Relaxed structures: Y4ScP5

One point defect at a time was put into Y4ScP5: P vacancy (next to 2 Sc and 4 Y); Y interstitial; Li interstitial. The perfect cell has 30 atoms. Its lattice was held, and the atoms relaxed.

A neutral P vacancy (next to 2 Sc and 4 Y) in Y4ScP5 (I4/m), 30-atom cell, relaxed in r2SCAN (VASP):
{"group": "I4/m", "cell": {"a": 8.873, "c": 16.874}, "sites": [["P", "4e", 0, 0, 0.3352], ["P", "8h", 0.0973, 0.7054, 0.5], ["P", "16i", 0.0969, 0.7098, 0.1659], ["Sc", "2b", 0, 0, 0.5], ["Sc", "4e", 0, 0, 0.1785], ["Y", "8h", 0.1003, 0.6971, 0], ["Y", "16i", 0.0995, 0.6989, 0.3334]]}

A neutral P vacancy (next to 2 Sc and 4 Y) in Y4ScP5 (I4/m), 30-atom cell, relaxed in PBEsol (Quantum ESPRESSO):
{"group": "I4/m", "cell": {"a": 8.748, "c": 16.636}, "sites": [["P", "4e", 0, 0, 0.3359], ["P", "8h", 0.0976, 0.7059, 0.5], ["P", "16i", 0.0969, 0.7104, 0.1658], ["Sc", "2b", 0, 0, 0.5], ["Sc", "4e", 0, 0, 0.1801], ["Y", "8h", 0.1003, 0.6956, 0], ["Y", "16i", 0.0991, 0.6986, 0.3335]]}

A neutral Y interstitial in Y4ScP5 (I4/m), 30-atom cell, relaxed in r2SCAN (VASP):
31
Lattice="0 8.8733 0 8.8733 0 0 4.4367 -4.4367 -8.4371" pbc="T T T"
P 10.657 -3.613 -8.388
Y 7.97 -2.681 -8.359
P 5.328 -1.882 -8.408
Y 6.153 0.846 -8.402
P 12.371 1.817 -8.369
P 6.907 3.566 -8.41
Sc 13.256 4.421 -8.354
Sc 10.578 0.853 -7.017
P 7.922 -2.749 -5.551
Y 5.271 -1.802 -5.612
P 11.47 -0.906 -5.584
P 6.16 0.853 -5.577
P 9.699 2.619 -5.584
Y 7.029 3.516 -5.612
P 4.4 4.476 -5.571
Y 10.605 5.291 -5.575
Y 8.61 -0.175 -5.284
Y 3.712 1.913 -5.35
Y 2.576 -0.892 -2.763
Y 6.14 0.839 -2.759
Y 9.727 2.631 -2.761
P 6.994 3.517 -2.845
Sc 4.38 4.445 -2.812
P 1.776 5.279 -2.768
P 5.226 7.015 -2.846
P 3.522 1.826 -2.69
Y 7.922 6.135 -2.745
P 8.799 -0.047 -2.609
Y 7.206 3.281 -0.196
Y 5.067 7.295 -0.196
P 4.4 4.426 -0.058

A neutral Y interstitial in Y4ScP5 (I4/m), 30-atom cell, relaxed in PBEsol (Quantum ESPRESSO):
31
Lattice="0 8.7479 0 8.7479 0 0 4.374 -4.374 -8.3181" pbc="T T T"
P 10.514 -3.561 -8.267
P 5.262 -1.861 -8.29
Y 6.064 0.83 -8.282
P 12.201 1.807 -8.253
P 6.8 3.517 -8.292
Y 7.87 -2.65 -8.234
Sc 13.064 4.365 -8.224
Sc 10.421 0.836 -6.921
P 7.81 -2.716 -5.469
Y 5.205 -1.772 -5.538
P 11.32 -0.901 -5.498
P 6.071 0.84 -5.5
P 9.554 2.591 -5.501
Y 6.924 3.46 -5.539
P 4.337 4.415 -5.494
Y 10.454 5.219 -5.496
Y 3.642 1.878 -5.281
Y 8.503 -0.167 -5.21
P 6.888 3.468 -2.811
Sc 4.318 4.377 -2.782
P 5.154 6.909 -2.812
Y 2.545 -0.873 -2.723
Y 6.051 0.823 -2.72
Y 9.581 2.596 -2.723
P 1.755 5.206 -2.729
Y 7.813 6.05 -2.707
P 8.676 -0.046 -2.558
P 3.469 1.805 -2.646
Y 7.106 3.253 -0.187
Y 4.997 7.181 -0.187
P 4.329 4.354 -0.077

A neutral Li interstitial in Y4ScP5 (I4/m), 30-atom cell, relaxed in r2SCAN (VASP):
31
Lattice="0 8.8733 0 8.8733 0 0 4.4367 -4.4367 -8.4371" pbc="T T T"
P 10.774 -3.647 -8.375
P 5.377 -1.869 -8.435
Y 11.558 -0.929 -8.388
P 8.871 -0.078 -8.391
P 12.44 1.797 -8.375
Y 9.762 2.576 -8.405
P 7.062 3.52 -8.385
Sc 4.471 4.396 -8.403
Y 8.115 -2.828 -8.278
Y 6.169 0.937 -8.278
Y 5.348 -1.815 -5.603
P 11.5 -0.924 -5.578
Sc 8.896 -0.075 -5.581
Y 3.571 1.724 -5.56
P 9.755 2.529 -5.611
Y 7.125 3.509 -5.578
P 4.477 4.393 -5.61
Y 10.695 5.245 -5.56
P 8.05 -2.663 -5.542
P 6.291 0.819 -5.541
Y 9.65 2.531 -2.867
Sc 4.591 4.46 -2.931
Y 2.68 -0.933 -2.768
P 8.883 -0.087 -2.771
P 7.053 3.515 -2.775
P 5.339 6.995 -2.787
Y 6.224 0.81 -2.749
P 3.584 1.794 -2.745
P 1.876 5.221 -2.741
Y 8.037 6.15 -2.748
Li 2.742 3.507 -1.382

A neutral Li interstitial in Y4ScP5 (I4/m), 30-atom cell, relaxed in PBEsol (Quantum ESPRESSO):
31
Lattice="0 8.7479 0 8.7479 0 0 4.374 -4.374 -8.3181" pbc="T T T"
P 10.628 -3.594 -8.257
P 5.299 -1.849 -8.313
Y 11.399 -0.913 -8.27
P 8.75 -0.072 -8.271
P 12.261 1.777 -8.257
Y 9.618 2.547 -8.289
P 6.958 3.47 -8.268
Sc 4.41 4.331 -8.285
Y 8.002 -2.785 -8.165
Y 6.081 0.916 -8.164
P 7.933 -2.621 -5.461
Y 5.269 -1.79 -5.521
P 11.334 -0.913 -5.5
Sc 8.77 -0.072 -5.498
P 6.207 0.808 -5.46
Y 3.527 1.697 -5.484
P 9.619 2.49 -5.535
Y 7.026 3.463 -5.499
P 4.413 4.329 -5.536
Y 10.54 5.166 -5.484
Sc 4.517 4.392 -2.883
Y 9.517 2.5 -2.824
Y 2.646 -0.917 -2.729
P 8.758 -0.089 -2.732
Y 6.138 0.797 -2.709
P 3.536 1.767 -2.71
P 6.95 3.462 -2.734
P 1.848 5.154 -2.706
Y 7.922 6.058 -2.708
P 5.265 6.896 -2.748
Li 2.701 3.458 -1.361
